Relaxed structures: CaF2

In CaF2, one Ca atom in 8 was replaced by Si or Y. All runs used one cell of 24 atoms, in which the atoms and the lattice relaxed.

Si substituting for Ca in CaF2 (Fm-3m), 1 in 8, relaxed in PBE (Quantum ESPRESSO):
{"group": "Imm2", "cell": {"a": 7.819, "b": 7.82, "c": 11.194}, "sites": [["Ca", "2a", 0, 0, 0.5016], ["Ca", "2b", 0, 0.5, 0.0089], ["Ca", "2b", 0, 0.5, 0.5078], ["Ca", "8e", 0.2446, 0.2449, 0.243], ["F", "4c", 0.2256, 0.5, 0.6366], ["F", "4c", 0.2296, 0, 0.8751], ["F", "4c", 0.2399, 0.5, 0.8791], ["F", "4c", 0.2433, 0, 0.6265], ["F", "4d", 0, 0.2211, 0.8717], ["F", "4d", 0, 0.2439, 0.6249], ["F", "4d", 0, 0.255, 0.3776], ["F", "4d", 0, 0.2742, 0.1351], ["Si", "2a", 0, 0, 0.9536]]}

Y substituting for Ca in CaF2 (Fm-3m), 1 in 8, spin-polarized, relaxed in PBE (Quantum ESPRESSO):
{"group": "Fm-3m", "cell": {"a": 11.08}, "sites": [["Ca", "4b", 0, 0, 0.5], ["Ca", "24d", 0, 0.25, 0.25], ["F", "32f", 0.1229, 0.1229, 0.1229], ["F", "32f", 0.1264, 0.1264, 0.3736], ["Y", "4a", 0, 0, 0]]}
